Relaxed structures: RbW2O6

Biaxial strain was applied to RbW2O6 in the (001) plane. Positive strain is tensile. Indices refer to the conventional cell of the ordered crystal (Fm-3m). The atoms and the rest of the lattice relaxed, so that the only stress is the imposed one.

RbW2O6 (Fm-3m), -3% biaxial strain in the (001) plane, relaxed in PBEsol (GPAW):
{"group": "I4/mmm", "cell": {"a": 5.323, "c": 7.833}, "sites": [["O", "4c", 0, 0.5, 0], ["O", "8f", 0.25, 0.25, 0.25], ["Rb", "2a", 0, 0, 0], ["W", "4d", 0, 0.5, 0.25]]}

RbW2O6 (Fm-3m), -1.5% biaxial strain in the (001) plane, relaxed in PBEsol (GPAW):
{"group": "I4/mmm", "cell": {"a": 5.406, "c": 7.796}, "sites": [["O", "4c", 0, 0.5, 0], ["O", "8f", 0.25, 0.25, 0.25], ["Rb", "2a", 0, 0, 0], ["W", "4d", 0, 0.5, 0.25]]}

RbW2O6 (Fm-3m), +1.5% biaxial strain in the (001) plane, relaxed in PBEsol (GPAW):
{"group": "I4/mmm", "cell": {"a": 5.57, "c": 7.729}, "sites": [["O", "4c", 0, 0.5, 0], ["O", "8f", 0.25, 0.25, 0.25], ["Rb", "2a", 0, 0, 0], ["W", "4d", 0, 0.5, 0.25]]}

RbW2O6 (Fm-3m), +3% biaxial strain in the (001) plane, relaxed in PBEsol (GPAW):
{"group": "I4/mmm", "cell": {"a": 5.653, "c": 7.699}, "sites": [["O", "4c", 0, 0.5, 0], ["O", "8f", 0.25, 0.25, 0.25], ["Rb", "2b", 0, 0, 0.5], ["W", "4d", 0, 0.5, 0.25]]}

RbW2O6 (Fm-3m), +3% biaxial strain in the (001) plane, other dimensions held, relaxed in PBEsol (GPAW):
{"group": "I4/mmm", "cell": {"a": 5.653, "c": 7.761}, "sites": [["O", "4c", 0, 0.5, 0], ["O", "8f", 0.25, 0.25, 0.25], ["Rb", "2b", 0, 0, 0.5], ["W", "4d", 0, 0.5, 0.25]]}
